Relaxed structures: AuSn4Sb

Films of AuSn4Sb were cut with (001), (010) or (110) faces. Each has the bulk's composition, and bare surfaces. Indices refer to the conventional cell of the ordered crystal (C2/c). The in-plane lattice was held at the bulk's, and all atoms relaxed.

The (001) surface of AuSn4Sb (C2/c), 8.8 Å film, relaxed in PBEsol:
18
Lattice="6.0154 0 0 -3.0077 8.6863 0 0 0 18.9384" pbc="T T F"
Sn 4.506 0.105 5.914
Au -0.029 2.369 6.625
Sn 3.056 2.976 6.577
Sn 0.039 5.103 6.646
Sb 3.094 6.164 6.77
Sn 1.656 0.167 6.956
Sn 1.495 8.657 8.928
Sb -0.002 2.938 9.469
Sn 3.005 3.345 9.469
Sn -0.002 5.95 9.469
Au 3.005 6.178 9.469
Sn -1.5 8.657 10.01
Sn 4.355 0.167 11.983
Sb 2.917 6.164 12.169
Au 0.024 2.369 12.313
Sn -0.044 5.103 12.292
Sn 2.955 2.976 12.362
Sn 1.505 0.105 13.025

The (010) surface of AuSn4Sb (C2/c), 8.7 Å film, relaxed in PBEsol:
12
Lattice="5.8759 -0.0003 0 -0.0034 6.0154 0 0 0 19.7072" pbc="T T F"
Sn 4.407 0 6.673
Au 4.405 3.008 7.122
Sb 1.467 3.008 7.181
Sn 1.469 0 7.336
Sn 4.409 1.488 9.565
Sn 4.402 4.527 9.565
Sn 1.471 1.488 10.142
Sn 1.464 4.528 10.142
Sn 4.407 0 12.371
Sb 4.405 3.008 12.526
Au 1.467 3.008 12.585
Sn 1.469 0 13.034

The (110) surface of AuSn4Sb (C2/c), 11.4 Å film, relaxed in PBEsol:
24
Lattice="5.8759 -0.0001 0 -0.0017 9.1923 0 0 0 22.4145" pbc="T T F"
Sn 1.464 0.936 6.721
Sn 1.464 7.178 6.715
Sn 4.402 6.623 6.789
Sn 4.402 1.616 6.968
Sb 1.464 4.242 7.511
Au 4.402 4.184 7.975
Sb 4.401 8.568 9.031
Au 1.463 8.499 9.205
Sn 1.463 2.065 9.59
Sn 1.464 5.863 10.01
Sn 4.401 2.361 10.147
Sn 4.402 5.813 10.418
Sn 1.465 0.091 11.997
Sn 1.465 3.543 12.267
Sn 4.403 0.041 12.404
Sn 4.403 3.839 12.824
Au 4.402 6.597 13.209
Sb 1.464 6.529 13.383
Au 1.464 1.72 14.44
Sb 4.402 1.662 14.904
Sn 1.464 4.288 15.446
Sn 1.463 8.474 15.626
Sn 4.402 4.968 15.694
Sn 4.401 7.919 15.7
